Relaxed structures: B2NAs

Biaxial strain was applied to B2NAs in the (110) plane. Positive strain is tensile. Indices refer to the conventional cell of the ordered crystal (P-4m2). The atoms and the rest of the lattice relaxed, so that the only stress is the imposed one.

B2NAs (P-4m2), -1% biaxial strain in the (110) plane, relaxed in r2SCAN (VASP):
{"group": "C222", "cell": {"a": 4.188, "b": 4.251, "c": 4.236}, "sites": [["As", "2b", 0, 0.5, 0], ["B", "4k", 0.25, 0.25, 0.3025], ["N", "2d", 0, 0, 0.5]]}

B2NAs (P-4m2), -1% biaxial strain in the (110) plane, relaxed in PBEsol (VASP):
{"group": "C222", "cell": {"a": 4.163, "b": 4.23, "c": 4.235}, "sites": [["As", "2b", 0, 0.5, 0], ["B", "4k", 0.25, 0.25, 0.3062], ["N", "2d", 0, 0, 0.5]]}

B2NAs (P-4m2), -1% biaxial strain in the (110) plane, relaxed in rSCAN (VASP):
{"group": "C222", "cell": {"a": 4.181, "b": 4.244, "c": 4.233}, "sites": [["As", "2b", 0, 0.5, 0], ["B", "4k", 0.25, 0.25, 0.3027], ["N", "2d", 0, 0, 0.5]]}

B2NAs (P-4m2), -0.5% biaxial strain in the (110) plane, relaxed in r2SCAN (VASP):
{"group": "C222", "cell": {"a": 4.209, "b": 4.241, "c": 4.258}, "sites": [["As", "2b", 0, 0.5, 0], ["B", "4k", 0.25, 0.25, 0.3021], ["N", "2d", 0, 0, 0.5]]}

B2NAs (P-4m2), -0.5% biaxial strain in the (110) plane, relaxed in PBEsol (VASP):
{"group": "C222", "cell": {"a": 4.184, "b": 4.218, "c": 4.257}, "sites": [["As", "2b", 0, 0.5, 0], ["B", "4k", 0.25, 0.25, 0.3058], ["N", "2d", 0, 0, 0.5]]}

B2NAs (P-4m2), -0.5% biaxial strain in the (110) plane, relaxed in rSCAN (VASP):
{"group": "C222", "cell": {"a": 4.202, "b": 4.234, "c": 4.254}, "sites": [["As", "2b", 0, 0.5, 0], ["B", "4k", 0.25, 0.25, 0.3023], ["N", "2d", 0, 0, 0.5]]}

B2NAs (P-4m2), +0.5% biaxial strain in the (110) plane, relaxed in r2SCAN (VASP):
{"group": "C222", "cell": {"a": 4.22, "b": 4.251, "c": 4.301}, "sites": [["As", "2b", 0, 0.5, 0], ["B", "4k", 0.25, 0.25, 0.6985], ["N", "2d", 0, 0, 0.5]]}

B2NAs (P-4m2), +0.5% biaxial strain in the (110) plane, relaxed in PBEsol (VASP):
{"group": "C222", "cell": {"a": 4.192, "b": 4.226, "c": 4.299}, "sites": [["As", "2b", 0, 0.5, 0], ["B", "4k", 0.25, 0.25, 0.6947], ["N", "2d", 0, 0, 0.5]]}

B2NAs (P-4m2), +0.5% biaxial strain in the (110) plane, relaxed in rSCAN (VASP):
{"group": "C222", "cell": {"a": 4.213, "b": 4.244, "c": 4.297}, "sites": [["As", "2b", 0, 0.5, 0], ["B", "4k", 0.25, 0.25, 0.6983], ["N", "2d", 0, 0, 0.5]]}

B2NAs (P-4m2), +1% biaxial strain in the (110) plane, relaxed in r2SCAN (VASP):
{"group": "C222", "cell": {"a": 4.209, "b": 4.272, "c": 4.322}, "sites": [["As", "2b", 0, 0.5, 0], ["B", "4k", 0.25, 0.25, 0.6988], ["N", "2d", 0, 0, 0.5]]}

B2NAs (P-4m2), +1% biaxial strain in the (110) plane, relaxed in PBEsol (VASP):
{"group": "C222", "cell": {"a": 4.18, "b": 4.247, "c": 4.321}, "sites": [["As", "2b", 0, 0.5, 0], ["B", "4k", 0.25, 0.25, 0.695], ["N", "2d", 0, 0, 0.5]]}

B2NAs (P-4m2), +1% biaxial strain in the (110) plane, relaxed in LDA (Quantum ESPRESSO):
{"group": "C222", "cell": {"a": 4.151, "b": 4.218, "c": 4.295}, "sites": [["As", "2b", 0, 0.5, 0], ["B", "4k", 0.25, 0.25, 0.6944], ["N", "2d", 0, 0, 0.5]]}

B2NAs (P-4m2), +1% biaxial strain in the (110) plane, relaxed in rSCAN (VASP):
{"group": "C222", "cell": {"a": 4.202, "b": 4.265, "c": 4.318}, "sites": [["As", "2b", 0, 0.5, 0], ["B", "4k", 0.25, 0.25, 0.6986], ["N", "2d", 0, 0, 0.5]]}

B2NAs (P-4m2), +1% biaxial strain in the (110) plane, other dimensions held, relaxed in r2SCAN (VASP):
{"group": "C222", "cell": {"a": 4.23, "b": 4.272, "c": 4.322}, "sites": [["As", "2b", 0, 0.5, 0], ["B", "4k", 0.25, 0.25, 0.6991], ["N", "2d", 0, 0, 0.5]]}

B2NAs (P-4m2), +1% biaxial strain in the (110) plane, other dimensions held, relaxed in PBEsol (VASP):
{"group": "C222", "cell": {"a": 4.205, "b": 4.247, "c": 4.321}, "sites": [["As", "2b", 0, 0.5, 0], ["B", "4k", 0.25, 0.25, 0.6953], ["N", "2d", 0, 0, 0.5]]}

B2NAs (P-4m2), +1% biaxial strain in the (110) plane, other dimensions held, relaxed in rSCAN (VASP):
{"group": "C222", "cell": {"a": 4.223, "b": 4.265, "c": 4.318}, "sites": [["As", "2b", 0, 0.5, 0], ["B", "4k", 0.25, 0.25, 0.6989], ["N", "2d", 0, 0, 0.5]]}
